Relaxed structures: InGa3N4

One point defect at a time was put into InGa3N4: N vacancy (next to 2 Ga and 2 In); Ga vacancy (site 1 of 2); Ga-on-In antisite. The perfect cell has 32 atoms. Its lattice was held, and the atoms relaxed.

A neutral N vacancy (next to 2 Ga and 2 In) in InGa3N4 (Pmm2), 32-atom cell, spin-polarized, relaxed in r2SCAN:
{"group": "Fmm2", "cell": {"a": 13.024, "b": 13.106, "c": 9.244}, "sites": [["Ga", "8c", 0, 0.1263, 0.001], ["Ga", "8c", 0, 0.1407, 0.4979], ["Ga", "16e", 0.1257, 0.2496, 0.2475], ["Ga", "16e", 0.2487, 0.129, 0.9999], ["In", "8d", 0.1101, 0, 0.2646], ["In", "8d", 0.1271, 0, 0.7474], ["N", "4a", 0, 0, 0.893], ["N", "8b", 0.25, 0.25, 0.3698], ["N", "8c", 0, 0.2436, 0.8669], ["N", "8d", 0.2456, 0, 0.3943], ["N", "16e", 0.1244, 0.1342, 0.6141], ["N", "16e", 0.1247, 0.1318, 0.1202]]}

A neutral N vacancy (next to 2 Ga and 2 In) in InGa3N4 (Pmm2), 32-atom cell, spin-polarized, relaxed in PBEsol:
{"group": "Fmm2", "cell": {"a": 13.018, "b": 13.095, "c": 9.239}, "sites": [["Ga", "8c", 0, 0.1266, 0.0009], ["Ga", "8c", 0, 0.1399, 0.499], ["Ga", "16e", 0.1257, 0.2495, 0.2477], ["Ga", "16e", 0.2489, 0.1289, 0.9997], ["In", "8d", 0.1102, 0, 0.2633], ["In", "8d", 0.1272, 0, 0.7477], ["N", "4a", 0, 0, 0.8928], ["N", "8b", 0.25, 0.25, 0.3699], ["N", "8c", 0, 0.2447, 0.8671], ["N", "8d", 0.2453, 0, 0.3938], ["N", "16e", 0.1245, 0.1339, 0.6145], ["N", "16e", 0.1247, 0.1318, 0.1199]]}

A neutral Ga vacancy (site 1 of 2) in InGa3N4 (Pmm2), 32-atom cell, spin-polarized, relaxed in r2SCAN:
31
Lattice="-6.5122 0 -4.622 6.5122 0 -4.622 0 -6.5532 -4.622" pbc="T T T"
N 0 -3.235 -10.461
N -3.291 -6.54 -10.209
N 3.291 -6.54 -10.209
N 0 -6.44 -10.192
Ga 0 -4.808 -9.252
Ga 0 -1.684 -9.254
Ga -3.281 -4.854 -9.246
Ga 3.281 -4.854 -9.246
N -1.645 -4.764 -8.18
N 1.645 -4.764 -8.18
N -4.89 -4.815 -8.145
N 4.89 -4.815 -8.145
N -1.599 -1.743 -8.149
N 1.599 -1.743 -8.149
In -1.604 -6.512 -6.98
In 1.604 -6.512 -6.98
Ga -1.661 -3.26 -6.965
Ga 1.661 -3.26 -6.965
Ga -4.897 -3.315 -6.942
Ga 4.897 -3.315 -6.942
In -1.607 -0.026 -6.875
In 1.607 -0.026 -6.875
N 0 -3.533 -5.986
N -3.259 -3.277 -5.824
N 3.259 -3.277 -5.824
Ga -3.326 -1.687 -4.664
Ga 3.326 -1.687 -4.664
Ga 0 -4.889 -4.59
N -1.894 -1.76 -3.393
N 1.894 -1.76 -3.393
N 0 -0.006 -0.975

A neutral Ga vacancy (site 1 of 2) in InGa3N4 (Pmm2), 32-atom cell, spin-polarized, relaxed in PBEsol:
31
Lattice="-6.5088 0 -4.6194 6.5088 0 -4.6194 0 -6.5474 -4.6194" pbc="T T T"
N 0 -3.232 -10.453
N 0 -6.335 -10.28
N -3.286 -6.545 -10.197
N 3.286 -6.545 -10.197
Ga -3.272 -4.854 -9.24
Ga 3.272 -4.854 -9.24
Ga 0 -4.772 -9.22
Ga 0 -1.682 -9.242
N -1.642 -4.775 -8.163
N 1.642 -4.775 -8.163
N -4.884 -4.81 -8.14
N 4.884 -4.81 -8.14
N -1.603 -1.756 -8.141
N 1.603 -1.756 -8.141
In -1.598 -6.532 -6.969
In 1.598 -6.532 -6.969
Ga -4.891 -3.294 -6.945
Ga -1.644 -3.267 -6.933
Ga 1.644 -3.267 -6.933
Ga 4.891 -3.294 -6.945
In -1.642 -0.029 -6.905
In 1.642 -0.029 -6.905
N 0 -3.502 -5.958
N -3.257 -3.285 -5.815
N 3.257 -3.285 -5.815
Ga 0 -4.861 -4.598
Ga -3.297 -1.702 -4.645
Ga 3.297 -1.702 -4.645
N -1.848 -1.757 -3.414
N 1.848 -1.757 -3.414
N 0 -0.006 -0.962

A neutral Ga-on-In antisite in InGa3N4 (Pmm2), 32-atom cell, relaxed in r2SCAN:
{"group": "Fmm2", "cell": {"a": 13.024, "b": 13.106, "c": 9.244}, "sites": [["Ga", "4a", 0, 0, 0.3777], ["Ga", "8b", 0.25, 0.25, 0.3732], ["Ga", "8c", 0, 0.2476, 0.3742], ["Ga", "16e", 0.1237, 0.1294, 0.6222], ["Ga", "16e", 0.124, 0.128, 0.1275], ["In", "4a", 0, 0, 0.8734], ["In", "8d", 0.2478, 0, 0.3743], ["N", "8c", 0, 0.1244, 0.2534], ["N", "8c", 0, 0.1359, 0.7427], ["N", "8d", 0.1163, 0, 0.5118], ["N", "8d", 0.126, 0, 0.0206], ["N", "16e", 0.1246, 0.2487, 0.9961], ["N", "16e", 0.249, 0.1336, 0.7414]]}

A neutral Ga-on-In antisite in InGa3N4 (Pmm2), 32-atom cell, relaxed in PBEsol:
{"group": "Fmm2", "cell": {"a": 13.018, "b": 13.095, "c": 9.239}, "sites": [["Ga", "4a", 0, 0, 0.3773], ["Ga", "8b", 0.25, 0.25, 0.3735], ["Ga", "8c", 0, 0.2476, 0.3743], ["Ga", "16e", 0.1237, 0.1292, 0.6222], ["Ga", "16e", 0.124, 0.1281, 0.1275], ["In", "4a", 0, 0, 0.8734], ["In", "8d", 0.2478, 0, 0.3743], ["N", "8c", 0, 0.1244, 0.2532], ["N", "8c", 0, 0.1358, 0.7428], ["N", "8d", 0.1163, 0, 0.5116], ["N", "8d", 0.1259, 0, 0.0203], ["N", "16e", 0.1246, 0.2488, 0.9962], ["N", "16e", 0.249, 0.1335, 0.7415]]}
